Relaxed structures: TaNbCN

In TaNbCN, every Nb atom was replaced by Zr or Hf. Each began in the structure of TaNbCN, and the atoms and the lattice relaxed within its symmetry.

TaZrCN (R3m), relaxed in PBEsol (VASP):
{"group": "R3m", "cell": {"a": 3.182, "c": 15.675}, "sites": [["C", "3a", 0, 0, 0.4955], ["N", "3a", 0, 0, 0.0042], ["Ta", "3a", 0, 0, 0.7528], ["Zr", "3a", 0, 0, 0.2475]]}

TaHfCN (R3m), relaxed in PBEsol (VASP):
{"group": "R3m", "cell": {"a": 3.163, "c": 15.545}, "sites": [["C", "3a", 0, 0, 0.4977], ["Hf", "3a", 0, 0, 0.2477], ["N", "3a", 0, 0, 0.0016], ["Ta", "3a", 0, 0, 0.753]]}

TaZrCN (R3m), held on the lattice of TaNbCN, relaxed in PBEsol (VASP):
{"group": "R3m", "cell": {"a": 3.125, "c": 15.372}, "sites": [["C", "3a", 0, 0, 0.5042], ["N", "3a", 0, 0, 0.9961], ["Ta", "3a", 0, 0, 0.2477], ["Zr", "3a", 0, 0, 0.7519]]}
